Magnetic moments of HoNi4Zn4Al4 (I4/mmm)

The starting structure is that of TmCu4Al8 (I4/mmm), with Tm replaced by Ho, Cu replaced by Ni, and the Al on one of its sites replaced by Zn.

VASP relaxed the atoms and the lattice in PBE, with PBE PAW potentials (Al, Ni_pv, Zn, Ho_3), a 520 eV cutoff, Gaussian smearing of 0.1 eV and 6×6×6 k-points along the computed cell's own vectors. The spins are collinear and spin–orbit coupling is left out, so no moment has an orbital part. An atom's moment is the part within a sphere round it, so the atoms' moments needn't add up to the cell's.

Computing times, on virtual CPUs of a shared Intel Xeon server
Method | k-points | Work | Runs | Total CPU time
PBE (VASP) | 6×6×6 | 1 cell of 13 atoms, relaxed | 6 | 5.9 h
A total includes any relaxation, mostly from another method's geometry, and further runs for band edges, spin states, other properties or references, whose cells and meshes can differ.

The 4f electrons of Ho are frozen in the core, as in Ho³⁺, so no computed moment includes theirs. By Hund's rules the free ion has 10 μB, from spin and orbit together, and a crystal's field can lower that. The PBE formation energy is against the pure elements, each relaxed by the same method, and has no fitted corrections. In a test on known compounds, such values lay typically 0.05 eV per atom from measured enthalpies, and over 0.18 in one case of ten. It doesn't show whether the crystal is stable against other compounds.

Net spin moment of the 13-atom cell, without the 4f electrons of Ho: PBE gives 0.00 μB
Formation energy: PBE gives −0.448 eV/atom
Volume: PBE gives 14.19 Å³ per atom

In PBE the state given has no atom with a moment of 0.1 μB or more, and no gap or one of under 0.1 eV. Its spins started with sizes of 1.5 μB on Ni. The crystal was first relaxed from a start with parallel spins, and two other patterns of signs were then tried at that geometry. Both ended with much the same moments as the first. An order that wasn't tried may lie lower. The relaxation kept the symmetry of the atoms and their starting spins. Any distortions of under 0.02 Å were then averaged out.

The crystal is tetragonal (I4/mmm). Its 13-atom cell in fractional coordinates:
a, b, c = 6.58, 6.58, 6.58 Å; α, β, γ = 98.2°, 98.2°, 135.62°
Al 0.6574 0 0.6574
Al 0 0.3426 0.3426
Al 0.3426 0 0.3426
Al 0 0.6574 0.6574
Ni 0.5 0.5 0.5
Ni 0 0 0.5
Ni 0.5 0 0
Ni 0 0.5 0
Zn 0.5 0.7178 0.2178
Zn 0.2822 0.5 0.7822
Zn 0.7178 0.5 0.2178
Zn 0.5 0.2822 0.7822
Ho 0 0 0

Spin moments in μB, without the 4f electrons of Ho, in the same order of atoms:
PBE: 0.00 0.00 0.00 0.00 0.00 0.00 0.00 0.00 0.00 0.00 0.00 0.00 0.00